Relaxed structures: Ga7NP2As4

One point defect at a time was put into Ga7NP2As4: Ga vacancy (site 3 of 7); Ga vacancy (site 4 of 7); Ga vacancy (site 5 of 7). The perfect cell has 28 atoms. Its lattice was held, and the atoms relaxed.

Ga7NP2As4 (P1), relaxed in r2SCAN+D3(BJ)-ATM:
28
Lattice="6.3498 1.9224 0.0289 0 7.6896 0 -1.1025 -3.8448 11.3755" pbc="T T T"
P 4.085 1.923 0.493
P 4.085 5.768 0.493
Ga 3.471 3.845 1.696
Ga 3.471 7.69 1.696
P 1.16 0 1.975
P 1.16 3.844 1.975
Ga 0.628 1.922 3.21
Ga 0.628 5.767 3.21
As 4.632 3.845 3.848
As 4.632 7.69 3.848
Ga 4.16 1.922 5.25
Ga 4.16 5.767 5.25
As 1.678 1.922 5.382
As 1.678 5.767 5.382
Ga 0.787 -0.001 6.549
Ga 0.787 3.844 6.549
N 5.196 1.923 6.928
N 5.196 5.767 6.928
Ga 4.759 -0.001 7.819
Ga 4.759 3.843 7.819
As 2.388 0.001 8.427
As 2.388 3.845 8.427
Ga 1.926 -1.922 9.792
Ga 1.926 1.923 9.792
As -0.491 -1.922 9.982
As -0.491 1.922 9.982
Ga -1.097 0 11.309
Ga -1.097 3.845 11.309

A neutral Ga vacancy (site 3 of 7) in Ga7NP2As4 (P1), 28-atom cell, relaxed in r2SCAN (doubtful: the result may have an error that comes from the set-up or the analysis):
27
Lattice="6.3748 1.9286 0.0274 0 7.7145 0 -1.1097 -3.8572 11.4273" pbc="T T T"
Ga 0.006 3.885 0.026
P 4.07 1.936 0.409
P 4.066 5.746 0.421
Ga 3.484 3.834 1.662
Ga 3.5 7.694 1.659
P 1.177 -0.022 1.996
P 1.177 3.846 2.086
Ga 0.673 1.866 3.299
Ga 0.682 5.808 3.34
As 4.661 3.815 3.788
As 4.676 7.665 3.87
Ga 4.239 1.926 5.257
Ga 4.237 5.694 5.299
As 1.792 1.904 5.475
As 1.775 5.725 5.547
Ga 0.772 3.775 6.676
N 5.275 5.47 6.883
N 5.04 2.066 6.968
Ga 4.8 3.814 7.776
Ga 4.639 0.585 8.036
As 2.297 0.006 8.092
As 2.405 3.863 8.5
Ga 1.904 -1.849 9.707
Ga 1.86 1.864 9.729
As -0.544 1.912 10.038
As -0.509 -1.868 10.063
Ga 5.265 5.789 11.379

A neutral Ga vacancy (site 3 of 7) in Ga7NP2As4 (P1), 28-atom cell, relaxed in PBEsol (doubtful: the result may have an error that comes from the set-up or the analysis):
27
Lattice="6.3612 1.9256 0.031 -0.0002 7.7031 0.0002 -1.1008 -3.8512 11.3938" pbc="T T T"
Ga 0.017 3.876 0.063
P 4.05 1.939 0.387
P 4.058 5.733 0.411
Ga 3.49 7.686 1.644
Ga 3.474 3.827 1.661
P 1.168 -0.016 1.993
P 1.179 3.835 2.141
Ga 0.669 1.838 3.347
Ga 0.695 5.825 3.365
As 4.627 3.822 3.801
As 4.669 7.661 3.855
Ga 4.207 1.926 5.245
Ga 4.217 5.71 5.306
As 1.766 1.744 5.564
As 1.764 5.853 5.613
Ga 0.812 3.778 6.586
N 5.06 2.06 6.937
N 5.293 5.497 6.874
Ga 4.83 3.816 7.746
As 2.259 -0.003 7.948
Ga 4.638 0.539 7.964
As 2.431 3.858 8.432
Ga 1.884 -1.854 9.654
Ga 1.878 1.861 9.679
As -0.524 -1.86 10.026
As -0.522 1.898 10.011
Ga 5.258 5.776 11.346

A neutral Ga vacancy (site 3 of 7) in Ga7NP2As4 (P1), 28-atom cell, relaxed in r2SCAN+D3(BJ)-ATM (doubtful: the result may have an error that comes from the set-up or the analysis):
27
Lattice="6.3498 1.9224 0.0289 0 7.6896 0 -1.1025 -3.8448 11.3755" pbc="T T T"
Ga 0.014 3.867 0.046
P 4.047 1.938 0.391
P 4.051 5.727 0.417
Ga 3.484 7.675 1.645
Ga 3.47 3.822 1.658
P 1.168 -0.021 1.987
P 1.177 3.82 2.113
Ga 0.662 1.834 3.326
Ga 0.682 5.797 3.335
As 4.628 3.807 3.785
As 4.657 7.647 3.846
Ga 4.205 1.922 5.237
Ga 4.21 5.691 5.283
As 1.772 1.804 5.527
As 1.759 5.768 5.55
Ga 0.79 3.77 6.614
N 5.052 2.06 6.927
N 5.266 5.477 6.858
Ga 4.804 3.806 7.738
As 2.28 0.017 7.991
Ga 4.638 0.563 7.966
As 2.411 3.855 8.444
Ga 1.881 -1.844 9.643
Ga 1.864 1.865 9.676
As -0.52 -1.861 10.009
As -0.53 1.898 9.997
Ga 5.246 5.767 11.325

A neutral Ga vacancy (site 4 of 7) in Ga7NP2As4 (P1), 28-atom cell, relaxed in r2SCAN:
27
Lattice="6.3748 1.9286 0.0274 0 7.7145 0 -1.1097 -3.8572 11.4273" pbc="T T T"
P 4.096 1.984 0.268
P 4.121 5.801 0.46
Ga 3.523 3.829 1.593
Ga 3.576 7.819 1.607
P 1.237 0.036 1.991
P 1.2 3.867 1.952
Ga 0.674 1.962 3.246
Ga 0.66 5.802 3.199
As 4.666 3.906 3.772
As 4.672 7.768 3.849
Ga 4.141 5.799 5.238
Ga 4.23 2.021 5.259
As 1.637 5.816 5.432
As 1.756 1.968 5.457
Ga 0.75 0.061 6.643
Ga 0.769 3.872 6.652
N 5.242 2.245 6.859
N 5.16 5.69 6.964
Ga 4.725 3.832 7.831
Ga 4.561 -0.619 8.204
As 2.318 3.919 8.56
As 2.121 -0.254 8.71
Ga 1.886 1.919 9.836
As -0.214 -1.921 9.918
As -0.534 1.946 10.038
Ga -1.083 -0.051 11.305
Ga -1.049 -3.801 11.37

A neutral Ga vacancy (site 4 of 7) in Ga7NP2As4 (P1), 28-atom cell, relaxed in PBEsol (doubtful: this method may have relaxed the cell to another structure than the given one):
27
Lattice="6.3612 1.9256 0.031 -0.0002 7.7031 0.0002 -1.1008 -3.8512 11.3938" pbc="T T T"
P 4.03 2.006 0.167
P 4.117 5.784 0.44
Ga 3.534 7.813 1.533
Ga 3.502 3.814 1.592
P 1.198 0.03 1.944
P 1.186 3.844 1.977
Ga 0.651 5.8 3.189
Ga 0.663 1.923 3.259
As 4.641 3.835 3.809
As 4.637 7.73 3.782
Ga 4.174 1.92 5.296
Ga 4.159 5.785 5.251
As 1.666 5.781 5.414
As 1.695 1.896 5.502
Ga 0.747 -0.039 6.72
Ga 0.767 3.861 6.663
N 5.171 5.766 6.944
N 5.151 1.927 6.989
Ga 4.676 3.856 7.863
Ga 4.709 -0.096 7.961
As 2.296 4.047 8.602
As 2.256 -0.309 8.718
Ga 1.926 1.91 9.742
As -0.134 -1.905 9.887
As -0.495 1.944 10.006
Ga -1.08 -3.751 11.273
Ga -1.051 -0.068 11.282

A neutral Ga vacancy (site 4 of 7) in Ga7NP2As4 (P1), 28-atom cell, relaxed in r2SCAN+D3(BJ)-ATM:
27
Lattice="6.3498 1.9224 0.0289 0 7.6896 0 -1.1025 -3.8448 11.3755" pbc="T T T"
P 4.076 1.982 0.248
P 4.108 5.782 0.457
Ga 3.509 3.816 1.585
Ga 3.562 7.797 1.59
P 1.195 3.851 1.946
P 1.231 0.037 1.978
Ga 0.671 1.952 3.236
Ga 0.656 5.784 3.182
As 4.645 3.885 3.76
As 4.65 7.743 3.827
Ga 4.209 2.005 5.243
Ga 4.123 5.779 5.211
As 1.745 1.953 5.444
As 1.63 5.796 5.409
Ga 0.744 0.052 6.627
Ga 0.768 3.858 6.624
N 5.208 2.214 6.853
N 5.141 5.675 6.932
Ga 4.701 3.823 7.804
Ga 4.559 -0.583 8.151
As 2.303 3.93 8.537
As 2.127 -0.261 8.68
Ga 1.887 1.914 9.784
As -0.187 -1.915 9.867
As -0.525 1.939 9.992
Ga -1.04 -3.782 11.309
Ga -1.069 -0.055 11.251

A neutral Ga vacancy (site 5 of 7) in Ga7NP2As4 (P1), 28-atom cell, relaxed in r2SCAN:
27
Lattice="6.3748 1.9286 0.0274 0 7.7145 0 -1.1097 -3.8572 11.4273" pbc="T T T"
Ga 6.305 1.915 0.046
P 4.024 1.828 0.599
P 4.014 5.879 0.576
Ga 3.486 3.859 1.663
P 1.312 -0.016 1.916
P 1.158 3.862 1.993
Ga 0.68 1.876 3.166
Ga 0.611 5.837 3.171
As 4.562 7.737 3.673
As 4.675 3.85 3.84
Ga 4.232 1.866 5.245
Ga 4.259 5.861 5.226
As 1.722 1.928 5.376
As 1.72 5.787 5.364
Ga 0.797 -0.004 6.587
Ga 0.804 3.863 6.589
N 5.235 1.926 6.956
N 5.24 5.785 6.953
Ga 4.786 -0.002 7.859
Ga 4.782 3.861 7.851
As 2.389 -0.007 8.471
As 2.394 3.858 8.473
Ga 1.922 -1.933 9.923
Ga 1.915 1.927 9.909
As -0.517 1.934 10.045
As -0.525 -1.932 10.064
Ga 5.171 1.943 11.444

A neutral Ga vacancy (site 5 of 7) in Ga7NP2As4 (P1), 28-atom cell, relaxed in PBEsol:
27
Lattice="6.3612 1.9256 0.031 -0.0002 7.7031 0.0002 -1.1008 -3.8512 11.3938" pbc="T T T"
Ga 6.287 1.903 0.091
P 3.991 5.953 0.633
P 4.007 1.732 0.686
Ga 3.498 3.854 1.62
P 1.416 -0.008 1.891
P 1.17 3.86 1.983
Ga 0.69 1.861 3.145
Ga 0.615 5.853 3.132
As 4.529 7.746 3.566
As 4.669 3.846 3.813
Ga 4.231 1.856 5.218
Ga 4.247 5.868 5.178
As 1.713 5.786 5.341
As 1.727 1.918 5.37
Ga 0.794 -0.008 6.583
Ga 0.793 3.861 6.555
N 5.218 1.911 6.937
N 5.219 5.797 6.915
Ga 4.776 -0.006 7.833
Ga 4.77 3.857 7.812
As 2.384 3.853 8.448
As 2.383 -0.021 8.484
Ga 1.922 1.93 9.916
Ga 1.928 -1.954 9.953
As -0.53 -1.942 10.049
As -0.516 1.936 10.013
Ga 5.148 1.94 11.42

A neutral Ga vacancy (site 5 of 7) in Ga7NP2As4 (P1), 28-atom cell, relaxed in r2SCAN+D3(BJ)-ATM:
27
Lattice="6.3498 1.9224 0.0289 0 7.6896 0 -1.1025 -3.8448 11.3755" pbc="T T T"
Ga 6.278 1.905 0.053
P 4.004 1.802 0.619
P 3.994 5.878 0.589
Ga 3.477 3.847 1.652
P 1.334 -0.014 1.898
P 1.157 3.851 1.983
Ga 0.682 1.866 3.148
Ga 0.615 5.824 3.149
As 4.544 7.718 3.634
As 4.66 3.837 3.821
Ga 4.215 1.859 5.218
Ga 4.241 5.845 5.192
As 1.714 5.771 5.338
As 1.718 1.919 5.355
Ga 0.797 -0.006 6.563
Ga 0.802 3.852 6.557
N 5.213 1.916 6.927
N 5.217 5.773 6.919
Ga 4.768 -0.002 7.822
Ga 4.764 3.85 7.811
As 2.382 -0.012 8.445
As 2.385 3.845 8.436
Ga 1.914 -1.934 9.894
Ga 1.91 1.922 9.873
As -0.528 -1.929 10.021
As -0.515 1.928 9.995
Ga 5.149 1.939 11.394
